Relaxed structures: CdSnSeTe

One point defect at a time was put into CdSnSeTe: Te-on-Se antisite; Te vacancy. The perfect cell has 28 atoms. Its lattice was held, and the atoms relaxed.

CdSnSeTe (R3m), relaxed in rev-vdW-DF2 (VASP):
{"group": "R3m", "cell": {"a": 4.377, "c": 24.283}, "sites": [["Cd", "3a", 0, 0, 0.0055], ["Se", "3a", 0, 0, 0.1674], ["Sn", "3a", 0, 0, 0.8862], ["Te", "3a", 0, 0, 0.3832]]}

A neutral Te-on-Se antisite in CdSnSeTe (R3m), 28-atom cell, relaxed in rev-vdW-DF2 (VASP):
{"group": "R3", "cell": {"a": 11.58, "c": 24.283}, "sites": [["Cd", "3a", 0, 0, 0.0034], ["Cd", "9b", 0.0463, 0.8105, 0.6723], ["Cd", "9b", 0.1384, 0.4246, 0.0062], ["Se", "9b", 0.0458, 0.8099, 0.8337], ["Se", "9b", 0.1439, 0.4323, 0.1671], ["Sn", "3a", 0, 0, 0.8854], ["Sn", "9b", 0.0463, 0.8093, 0.5531], ["Sn", "9b", 0.1339, 0.4176, 0.8876], ["Te", "3a", 0, 0, 0.1622], ["Te", "3a", 0, 0, 0.379], ["Te", "9b", 0.0456, 0.8088, 0.0498], ["Te", "9b", 0.1436, 0.4303, 0.3855]]}

A neutral Te vacancy in CdSnSeTe (R3m), 28-atom cell, relaxed in rev-vdW-DF2 (VASP):
{"group": "R3", "cell": {"a": 11.58, "c": 24.283}, "sites": [["Cd", "3a", 0, 0, 0.8898], ["Cd", "9b", 0.0557, 0.8216, 0.5316], ["Cd", "9b", 0.0978, 0.3761, 0.845], ["Se", "3a", 0, 0, 0.0274], ["Se", "9b", 0.0251, 0.8071, 0.6952], ["Se", "9b", 0.1578, 0.4485, 0.0219], ["Sn", "3a", 0, 0, 0.7575], ["Sn", "9b", 0.0481, 0.8167, 0.4129], ["Sn", "9b", 0.1341, 0.4166, 0.7302], ["Te", "9b", 0.0553, 0.7966, 0.9112], ["Te", "9b", 0.1429, 0.4179, 0.2456]]}
